Crystal record: CsRbLi2Hg2S4 (Cmm2)

This crystal was modelled from CsLiHgTe2 (Cmme) by replacing 50% of the Cs by Rb in an ordered pattern, then replacing Te by S.

Method
Our DFT code relaxed the cell in r2SCAN, with our DFT code's soft PAW datasets, plane waves to 500 eV, Gaussian smearing of 0.02 eV. That geometry also served for G0W0@PBEsol (VASP). A copy was also relaxed with PBEsol (our DFT code).

Computing times, on virtual CPUs of a shared AMD EPYC server
Method | k-points | One run
r2SCAN (our DFT code) | 5×5×4 | 72 s on 1 CPU
PBEsol (our DFT code) | 5×5×4 | 38 s on 1 CPU
r2SCAN+D3(BJ)-ATM (our DFT code) | 5×5×4 | 64 s on 1 CPU
RS-DDH (VASP) | 3×3×2 | not given
HSE06 (VASP) | 3×3×3 | not given
G0W0@PBEsol (VASP) | 3×3×2 | not given
evGW0@PBEsol (VASP) | 2×2×2 | not given
One run is the wall time to compute the 10-atom cell from scratch, at fixed geometry with those k-points, plus any analysis of its bands, orbitals and charges, which differs between methods. One run of RS-DDH (VASP) leaves out the run for its permittivity. Semilocal runs correct the energies, forces and stresses of HSE06 (VASP) for a coarse k-mesh, and a single run's time leaves them out.

The G0W0@PBEsol gap is rough, as its basis and k-mesh aren't fully converged. Spin-orbit coupling is left out of the properties listed below, though the crystal holds Hg. The formation energy's elemental references include the S8 molecule.

Structure
The crystal is orthorhombic (Cmm2). Its primitive cell in extended XYZ format, in Å:
10
Lattice="3.0883 -7.1257 0 3.0883 7.1257 0 0 0 6.1463" pbc="T T T"
Li 4.633 0 0.005
Li 1.544 0 0.005
S 3.088 1.519 4.854
S 3.088 -1.511 1.319
S 3.088 5.606 4.854
S 3.088 -5.614 1.319
Rb 3.088 3.563 1.541
Cs 3.088 -3.563 4.54
Hg 3.088 0.02 3.075
Hg 3.088 7.106 3.075

Properties
Property | r2SCAN | G0W0@PBEsol | PBEsol
Band gap (eV) | 2.81 | 3.79 | 2.38
Formation energy (eV/atom) | −1.061 | n/a | −0.918
Volume per atom (Å³) | 27.05 | n/a | 25.93
Mean static permittivity | 9.5 | n/a | 10.8
Bulk modulus (GPa) | n/a | n/a | 21
Harmonic-mean electron mass (m_e) | 0.583 | n/a | 0.564

In r2SCAN the gap is indirect; the valence edge is mainly S p. The self-consistent evGW0@PBEsol in the program VASP gives a band gap of 4.07 eV.

Stability
At 0 K, r2SCAN finds no imaginary vibration at the zone centre.